Relaxed structures: Al2AsSb

The amount of Sn in Al2AsSb was varied, by putting it in place of one Sb atom in cells of 32 and 16 atoms. In each cell the atoms and the lattice relaxed.

Sn substituting for Sb in Al2AsSb (P-4m2), 12.5% Sn, relaxed in PBEsol (VASP):
{"group": "I-42m", "cell": {"a": 11.828, "c": 11.908}, "sites": [["Al", "8i", 0.1227, 0.1227, 0.136], ["Al", "8i", 0.1255, 0.1255, 0.6346], ["Al", "16j", 0.1243, 0.3743, 0.8657], ["As", "16j", 0.0002, 0.2506, 0.2513], ["Sb", "2b", 0, 0, 0.5], ["Sb", "4c", 0, 0.5, 0], ["Sb", "8i", 0.2487, 0.2487, 0.0004], ["Sn", "2a", 0, 0, 0]]}

Sn substituting for Sb in Al2AsSb (P-4m2), 25% Sn, relaxed in PBEsol (VASP):
{"group": "I-4m2", "cell": {"a": 8.28, "c": 12.151}, "sites": [["Al", "8i", 0, 0.2489, 0.6163], ["Al", "8i", 0, 0.2548, 0.1126], ["As", "8g", 0.2491, 0.2491, 0.5], ["Sb", "2d", 0, 0.5, 0.75], ["Sb", "4e", 0, 0, 0.2477], ["Sn", "2c", 0, 0.5, 0.25]]}
